Crystal record: Sn6S3Se2Te (P4/mmm)

Sn6S3Se2Te was derived from Pb6S3Se2Te (P4/mmm; itself made from Pb2SSe by substitution) by replacing Pb by Sn.

The geometry is from PBE (VASP, 450 eV cutoff) under symmetry constraints. Values from the machine-learned potential PET-MAD-S 1.6 follow a separate relaxation.

Computing times, on virtual CPUs of a shared server
Method | k-points | One run
PBE (VASP) | 7×7×2 | 3.5 min on 2 CPUs
PET-MAD-S 1.6 | n/a | under 1 s on 1 CPU
One run is the wall time to compute the 12-atom cell from scratch, at fixed geometry with those k-points, plus any analysis of its bands, orbitals and charges, which differs between methods.

A machine-learned potential finds that this structure, once disturbed, distorts and gains at least 27 meV per atom. The formation energy's elemental references include the S8 molecule.

Property | PBE | PET-MAD-S 1.6
Formation energy (eV/atom) | −0.351 | −0.359
Volume per atom (Å³) | 27.41 | 27.09

It has no band gap in PBE.

At 0 K, PET-MAD-S 1.6 finds it unstable, with imaginary vibration at the zone centre (down to 122i cm⁻¹).

The crystal is tetragonal, P4/mmm (No. 123), with a = 4.267 Å, c = 18.067 Å. Its sites are S 2g (0, 0, 0.1693), 1b (0, 0, 1/2); Se 2h (1/2, 1/2, 0.3360); Te 1c (1/2, 1/2, 0); Sn 1a (0, 0, 0), 2h (1/2, 1/2, 0.1731), 2g (0, 0, 0.3349), 1d (1/2, 1/2, 1/2).